Relaxed structures: In4Sb3As

One point defect at a time was put into In4Sb3As: As vacancy; Sb vacancy; In interstitial. The perfect cell has 32 atoms. Its lattice was held, and the atoms relaxed.

A neutral Sb vacancy in In4Sb3As (P-43m), 32-atom cell, relaxed in PBEsol (Quantum ESPRESSO):
{"group": "I-42m", "cell": {"a": 12.819, "c": 12.819}, "sites": [["As", "8i", 0.249, 0.249, 0.5019], ["In", "8i", 0.1118, 0.1118, 0.9174], ["In", "8i", 0.1293, 0.1293, 0.3744], ["In", "16j", 0.1284, 0.3664, 0.6258], ["Sb", "2b", 0, 0, 0.5], ["Sb", "4c", 0, 0.5, 0], ["Sb", "16j", 0.0033, 0.241, 0.7618]]}

A neutral In interstitial in In4Sb3As (P-43m), 32-atom cell, relaxed in PBEsol (Quantum ESPRESSO):
{"group": "I-43m", "cell": {"a": 12.819}, "sites": [["As", "8c", 0.2407, 0.2407, 0.2407], ["In", "2a", 0, 0, 0], ["In", "8c", 0.1416, 0.1416, 0.8584], ["In", "24g", 0.1269, 0.1269, 0.3714], ["Sb", "12d", 0, 0.25, 0.5], ["Sb", "12e", 0, 0, 0.247]]}
